Relaxed structures: Sn6O

Hydrostatic pressure was applied to Sn6O. The atoms and the lattice relaxed at each pressure.

Sn6O (P-31m), at 2 GPa, relaxed in PBEsol (VASP):
{"group": "P-31m", "cell": {"a": 5.915, "c": 5.265}, "sites": [["O", "1a", 0, 0, 0], ["Sn", "6k", 0, 0.3482, 0.2503]]}

Sn6O (P-31m), at 4 GPa, relaxed in PBEsol (VASP):
{"group": "P-31m", "cell": {"a": 5.858, "c": 5.224}, "sites": [["O", "1a", 0, 0, 0], ["Sn", "6k", 0, 0.3493, 0.251]]}

Sn6O (P-31m), at 8 GPa, relaxed in PBEsol (VASP):
{"group": "P-31m", "cell": {"a": 5.764, "c": 5.155}, "sites": [["O", "1a", 0, 0, 0], ["Sn", "6k", 0, 0.351, 0.2521]]}
